Crystal record: ZrRhNiZn (F-43m)

ZrRhNiZn was modelled from ZrRhNiIn (F-43m) by replacing In by Zn.

Our DFT code relaxed the cell in r2SCAN, with our DFT code's soft PAW datasets, plane waves to 500 eV, Gaussian smearing of 0.1 eV. A copy was also relaxed with the hybrid HSE06 (our DFT code) and PBEsol (our DFT code).

Computing times, on virtual CPUs of a shared AMD EPYC server
Method | k-points | One run
r2SCAN (our DFT code) | 10×10×10 | 26 s on 1 CPU
r2SCAN (GPAW) | 10×10×10 | not given
PBEsol (our DFT code) | 10×10×10 | 19 s on 1 CPU
r2SCAN-L (VASP) | 10×10×10 | not given
r2SCAN+rVV10 (our DFT code) | 10×10×10 | 26 s on 1 CPU
HSE06 (our DFT code) | 8×8×8 | 93 s on 2 CPUs
RPA@r2SCAN (VASP) | n/a | not given
One run is the wall time to compute the 4-atom cell from scratch, at fixed geometry with those k-points, plus any analysis of its bands, orbitals and charges, which differs between methods. The RPA's time for a cell covers about twenty starts of its program, on the primitive cell and several k-meshes, which count as one run.

A machine-learned potential finds that this structure, once disturbed, distorts and gains at least 19 meV per atom. The properties listed below are for a state with no moment on Ni. The Fermi velocity is from interpolated bands, which at times puts it 10 to 20% too low. HSE06 tends to make a metal's bands too wide and its moments too large, so a GGA is often nearer to measurement. The density of states is a broadened average over interpolated bands, and can be 20% or more from the value at the Fermi level itself. The k-mesh alone can make changes of about 3% in the density of states, so its trend here is hardly resolved.

Property | r2SCAN | HSE06 | PBEsol
Formation energy (eV/atom) | −0.563 | −0.634 | −0.537
Volume per atom (Å³) | 14.73 | 14.76 | 14.48
Density of states at E_F (states/eV per atom) | 0.70 | 0.57 | 0.72
Highest phonon at Γ (cm⁻¹) | n/a | 209 | 213
Mean Fermi velocity (10⁵ m/s) | 4.0 | 5.0 | 3.9

It has no band gap in r2SCAN. It has none in HSE06 either.

At 0 K, PBEsol finds it unstable against strain. The RPA's numerical error is about 5 meV per atom in a crystal with a clear gap and 15 in one without, or at times three times that, so it doesn't resolve smaller differences. Its formation energies count from magnetic elements whose own energies can be 0.1 to 0.2 eV per atom off. In RPA@r2SCAN (VASP), at the r2SCAN geometry, this crystal's formation energy from the elements is −0.551 eV/atom.

The crystal is cubic (F-43m). Its primitive cell in JSON:
{"lattice_angstrom": [[0.0, 3.0887, 3.0887], [3.0887, 0.0, 3.0887], [3.0887, 3.0887, 0.0]], "species": ["Ni", "Zr", "Rh", "Zn"], "fractional": [[0.75, 0.75, 0.75], [0.0, 0.0, 0.0], [0.25, 0.25, 0.25], [0.5, 0.5, 0.5]]}